Relaxed structures: Cu5Zn8

One point defect at a time was put into Cu5Zn8: Zn vacancy (12-fold site); Zn vacancy (11-fold site); Cu-on-Zn antisite (11-fold site). The perfect cell has 26 atoms. Its lattice was held, and the atoms relaxed.

Cu5Zn8 (I-43m), relaxed in PBE (VASP):
{"group": "I-43m", "cell": {"a": 8.887}, "sites": [["Cu", "8c", 0.1723, 0.1723, 0.8277], ["Cu", "12e", 0, 0, 0.356], ["Zn", "8c", 0.1096, 0.1096, 0.1096], ["Zn", "24g", 0.0342, 0.3136, 0.3136]]}

A neutral Zn vacancy (12-fold site) in Cu5Zn8 (I-43m), 26-atom cell, relaxed in PBE (VASP):
{"group": "R3m", "cell": {"a": 12.568, "c": 7.697}, "sites": [["Cu", "3a", 0, 0, 0.6688], ["Cu", "9b", 0.0984, 0.5492, 0.8992], ["Cu", "9b", 0.2165, 0.4331, 0.418], ["Cu", "9b", 0.2173, 0.4346, 0.7767], ["Zn", "9b", 0.0733, 0.1466, 0.9297], ["Zn", "9b", 0.0983, 0.5491, 0.2636], ["Zn", "9b", 0.152, 0.076, 0.4152], ["Zn", "18c", 0.001, 0.3654, 0.6675]]}

A neutral Zn vacancy (11-fold site) in Cu5Zn8 (I-43m), 26-atom cell, relaxed in PBE (VASP):
25
Lattice="-4.4436 4.4436 4.4436 4.4436 -4.4436 4.4436 4.4436 4.4436 -4.4436" pbc="T T T"
Zn 1.711 4.247 -1.536
Zn 4.305 1.733 -1.422
Cu 4.348 4.392 -1.306
Cu 0.064 3.081 0.064
Zn 2.701 2.712 0.354
Zn 0.997 0.837 0.997
Cu 4.475 4.334 1.268
Cu 7.297 1.548 1.471
Cu 1.49 7.328 1.49
Zn 4.61 1.523 1.612
Zn 1.568 4.75 1.568
Zn -1.536 4.247 1.711
Zn 4.008 -1.242 1.941
Zn 0.354 2.712 2.701
Cu 2.927 2.97 2.927
Zn 5.445 3.34 3.403
Zn 3.391 5.463 3.391
Zn 1.941 -1.242 4.008
Cu 4.301 1.193 4.301
Zn -1.422 1.733 4.305
Cu -1.306 4.392 4.348
Cu 1.268 4.334 4.475
Zn 1.612 1.523 4.61
Zn 3.403 3.34 5.445
Cu 1.471 1.548 7.297

A neutral Cu-on-Zn antisite (11-fold site) in Cu5Zn8 (I-43m), 26-atom cell, relaxed in PBE (VASP):
26
Lattice="-4.4436 4.4436 4.4436 4.4436 -4.4436 4.4436 4.4436 4.4436 -4.4436" pbc="T T T"
Zn 4.166 1.67 -1.618
Zn 1.657 4.167 -1.628
Cu 4.436 4.434 -1.287
Cu 0.001 3.15 0.001
Zn 2.774 2.786 0.308
Zn 1.004 0.957 1.004
Cu 4.431 4.446 1.286
Cu 7.342 1.534 1.531
Cu 1.518 7.352 1.518
Zn 4.694 1.603 1.647
Zn 4.134 -1.596 1.703
Zn -1.628 4.167 1.657
Zn 1.651 4.751 1.651
Cu 2.769 0.307 2.769
Zn 0.308 2.786 2.774
Cu 2.914 2.915 2.914
Zn 5.425 3.445 3.445
Zn 3.477 -3.473 3.477
Zn 1.703 -1.596 4.134
Zn -1.618 1.67 4.166
Cu 4.431 1.274 4.431
Cu -1.287 4.434 4.436
Cu 1.286 4.446 4.431
Zn 1.647 1.603 4.694
Zn 3.445 3.445 5.425
Cu 1.531 1.534 7.342
